Crystal record: CaAuAs (P4/nmm)

This crystal was derived from CaCuAs (P-6m2) by replacing Cu by Au, then relaxing it anew from a structure of space group P4/nmm.

Structure relaxed by r2SCAN in the program VASP. Also run on that structure: RPA@r2SCAN (VASP). Relaxed separately: PBEsol (VASP) and the machine-learned potential PET-OMAD-S.

Computing times, on virtual CPUs of a shared AMD EPYC server
Method | k-points | One run
r2SCAN (VASP) | 8×8×5 | not given
r2SCAN (GPAW) | 8×8×5 | 96 s on 8 CPUs
PBEsol (VASP) | 8×8×5 | not given
r2SCAN+D3(BJ) (VASP) | 8×8×5 | not given
mBEEF (VASP) | 8×8×5 | not given
HSE06 (VASP) | 8×8×6 | not given
RPA@r2SCAN (VASP) | n/a | not given
PET-OMAD-S | n/a | under 1 s on 1 CPU
One run is the wall time to compute the 6-atom cell from scratch, at fixed geometry with those k-points, plus any analysis of its bands, orbitals and charges, which differs between methods. HSE06 (VASP) takes its exact exchange from every second k-point along each axis. The RPA's time for a cell covers about twenty starts of its program, on the primitive cell and several k-meshes, which count as one run.

The RPA's numerical error is about 5 meV per atom in a crystal with a clear gap and 15 in one without, or at times three times that, so it doesn't resolve smaller differences. The density of states is a broadened average over interpolated bands, and can be 20% or more from the value at the Fermi level itself.

Method | Formation energy (eV/atom) | Volume per atom (Å³) | Bulk modulus (GPa) | Density of states at E_F (states/eV per atom)
r2SCAN | −0.812 | 21.92 | n/a | 0.07
PBEsol | −0.733 | 21.25 | n/a | 0.12
RPA@r2SCAN | −0.741 | n/a | n/a | n/a
PET-OMAD-S | −0.725 | 21.26 | 63 | n/a

It has no band gap in r2SCAN. It has none in HSE06 either.

A sample of this composition has been made, with a cell that fits P63/mmc (Malick et al., 2022).

At 0 K, PET-OMAD-S finds no imaginary vibration in a supercell of 24 atoms. In r2SCAN another structure, of space group P-6m2, lies 149 meV/atom lower. In RPA@r2SCAN (VASP), at the r2SCAN geometry, another structure, of space group P-6m2, lies 101 meV/atom lower.

The crystal is tetragonal (P4/nmm). Its primitive cell in POSCAR format:
CaAuAs
1.0
4.2935 0 0
0 4.2935 0
0 0 7.1343
Ca Au As
2 2 2
Direct
0.5 0 0.3182
0 0.5 0.6818
0 0 0
0.5 0.5 0
0.5 0 0.7428
0 0.5 0.2572